Relaxed structures: AgBO2

In AgBO2, a fraction x of the Ag atoms was replaced by K. Every composition used one cell of 8 atoms with 2 of these sites, and the atoms and the lattice relaxed.

AgBO2 (C2/m), relaxed in LDA (SIESTA):
{"group": "C2/m", "cell": {"a": 9.628, "b": 4.023, "c": 4.947, "beta": 107.71}, "sites": [["Ag", "4i", 0.1931, 0, 0.6321], ["B", "4g", 0, 0.2518, 0], ["O", "4i", 0.0275, 0, 0.2268], ["O", "4i", 0.1141, 0.5, 0.0134]]}

KAgB2O4 (Cm), relaxed in r2SCAN (our DFT code):
{"group": "Cm", "cell": {"a": 11.347, "b": 4.034, "c": 5.812, "beta": 115.63}, "sites": [["Ag", "2a", 0.2175, 0, 0.81], ["B", "4b", 0.4932, 0.2493, 0.9724], ["K", "2a", 0.3351, 0.5, 0.4002], ["O", "2a", 0.0453, 0, 0.8493], ["O", "2a", 0.0813, 0.5, 0.1337], ["O", "2a", 0.3977, 0, 0.7873], ["O", "2a", 0.4367, 0.5, 0.0749]]}
